Relaxed structures: ScTi2InC

One point defect at a time was put into ScTi2InC: C vacancy; In vacancy; C interstitial. The perfect cell has 30 atoms. Its lattice was held, and the atoms relaxed.

ScTi2InC (P4/mmm), relaxed in PBEsol:
{"group": "P4/mmm", "cell": {"a": 4.23, "c": 4.427}, "sites": [["C", "1b", 0, 0, 0.5], ["In", "1c", 0.5, 0.5, 0], ["Sc", "1a", 0, 0, 0], ["Ti", "2e", 0, 0.5, 0.5]]}

A neutral C vacancy in ScTi2InC (P4/mmm), 30-atom cell, relaxed in r2SCAN:
{"group": "C2/m", "cell": {"a": 12.354, "b": 8.526, "c": 9.905, "beta": 110.87}, "sites": [["C", "2a", 0, 0, 0], ["C", "4i", 0.1664, 0.5, 0.6676], ["C", "4i", 0.1668, 0, 0.6663], ["In", "4e", 0.25, 0.25, 0], ["In", "8j", 0.0831, 0.251, 0.3329], ["Sc", "4i", 0.0831, 0, 0.8328], ["Sc", "4i", 0.0837, 0.5, 0.8342], ["Sc", "4i", 0.2493, 0, 0.4987], ["Ti", "2c", 0, 0, 0.5], ["Ti", "2d", 0, 0.5, 0.5], ["Ti", "4g", 0, 0.2477, 0], ["Ti", "4i", 0.1663, 0, 0.1667], ["Ti", "4i", 0.1671, 0.5, 0.1684], ["Ti", "8j", 0.1673, 0.2499, 0.6677]]}

A neutral C vacancy in ScTi2InC (P4/mmm), 30-atom cell, relaxed in PBEsol:
{"group": "C2/m", "cell": {"a": 12.247, "b": 8.46, "c": 9.813, "beta": 110.77}, "sites": [["C", "2a", 0, 0, 0], ["C", "4i", 0.1661, 0.5, 0.6679], ["C", "4i", 0.1671, 0, 0.6665], ["In", "4e", 0.25, 0.25, 0], ["In", "8j", 0.0832, 0.2504, 0.3335], ["Sc", "4i", 0.0831, 0.5, 0.8345], ["Sc", "4i", 0.0831, 0, 0.8327], ["Sc", "4i", 0.2497, 0, 0.4988], ["Ti", "2c", 0, 0, 0.5], ["Ti", "2d", 0, 0.5, 0.5], ["Ti", "4g", 0, 0.247, 0], ["Ti", "4i", 0.1665, 0, 0.1667], ["Ti", "4i", 0.1676, 0.5, 0.1688], ["Ti", "8j", 0.1676, 0.25, 0.6682]]}

A neutral In vacancy in ScTi2InC (P4/mmm), 30-atom cell, relaxed in r2SCAN:
{"group": "C2/m", "cell": {"a": 12.354, "b": 8.526, "c": 9.905, "beta": 110.87}, "sites": [["C", "4f", 0.25, 0.25, 0.5], ["C", "8j", 0.0818, 0.2486, 0.8316], ["In", "2d", 0, 0.5, 0.5], ["In", "4i", 0.1703, 0.5, 0.1651], ["In", "4i", 0.1719, 0, 0.1713], ["Sc", "4g", 0, 0.251, 0], ["Sc", "8j", 0.1558, 0.2343, 0.6569], ["Ti", "4e", 0.25, 0.25, 0], ["Ti", "4i", 0.0803, 0, 0.8424], ["Ti", "4i", 0.0835, 0.5, 0.8304], ["Ti", "4i", 0.2438, 0.5, 0.505], ["Ti", "8j", 0.0876, 0.2603, 0.3273]]}

A neutral In vacancy in ScTi2InC (P4/mmm), 30-atom cell, relaxed in PBEsol:
{"group": "C2/m", "cell": {"a": 12.247, "b": 8.46, "c": 9.813, "beta": 110.77}, "sites": [["C", "4f", 0.25, 0.25, 0.5], ["C", "8j", 0.082, 0.2487, 0.8317], ["In", "2d", 0, 0.5, 0.5], ["In", "4i", 0.1705, 0.5, 0.1639], ["In", "4i", 0.1725, 0, 0.1716], ["Sc", "4g", 0, 0.2509, 0], ["Sc", "8j", 0.1554, 0.2337, 0.6565], ["Ti", "4e", 0.25, 0.25, 0], ["Ti", "4i", 0.0791, 0, 0.8423], ["Ti", "4i", 0.0828, 0.5, 0.8293], ["Ti", "4i", 0.2434, 0.5, 0.5054], ["Ti", "8j", 0.0882, 0.2609, 0.3264]]}

A neutral C interstitial in ScTi2InC (P4/mmm), 30-atom cell, relaxed in r2SCAN:
{"group": "C2/m", "cell": {"a": 12.354, "b": 8.526, "c": 9.905, "beta": 110.87}, "sites": [["C", "2b", 0, 0.5, 0], ["C", "4h", 0, 0.2495, 0.5], ["C", "8j", 0.1674, 0.2486, 0.1679], ["In", "4i", 0.0835, 0, 0.8338], ["In", "4i", 0.0896, 0.5, 0.8197], ["In", "4i", 0.2495, 0.5, 0.4987], ["Sc", "4e", 0.25, 0.25, 0], ["Sc", "8j", 0.0832, 0.2481, 0.3341], ["Ti", "2c", 0, 0, 0.5], ["Ti", "2d", 0, 0.5, 0.5], ["Ti", "4g", 0, 0.2604, 0], ["Ti", "4i", 0.16, 0.5, 0.1598], ["Ti", "4i", 0.1661, 0, 0.1674], ["Ti", "8j", 0.1668, 0.2488, 0.6653]]}

A neutral C interstitial in ScTi2InC (P4/mmm), 30-atom cell, relaxed in PBEsol:
{"group": "C2/m", "cell": {"a": 12.247, "b": 8.46, "c": 9.813, "beta": 110.77}, "sites": [["C", "2b", 0, 0.5, 0], ["C", "4h", 0, 0.2496, 0.5], ["C", "8j", 0.1675, 0.2486, 0.1679], ["In", "4i", 0.0835, 0, 0.834], ["In", "4i", 0.0893, 0.5, 0.8199], ["In", "4i", 0.2494, 0.5, 0.4986], ["Sc", "4e", 0.25, 0.25, 0], ["Sc", "8j", 0.0833, 0.248, 0.334], ["Ti", "2c", 0, 0, 0.5], ["Ti", "2d", 0, 0.5, 0.5], ["Ti", "4g", 0, 0.2597, 0], ["Ti", "4i", 0.1606, 0.5, 0.1604], ["Ti", "4i", 0.1664, 0, 0.1676], ["Ti", "8j", 0.1668, 0.2486, 0.6652]]}
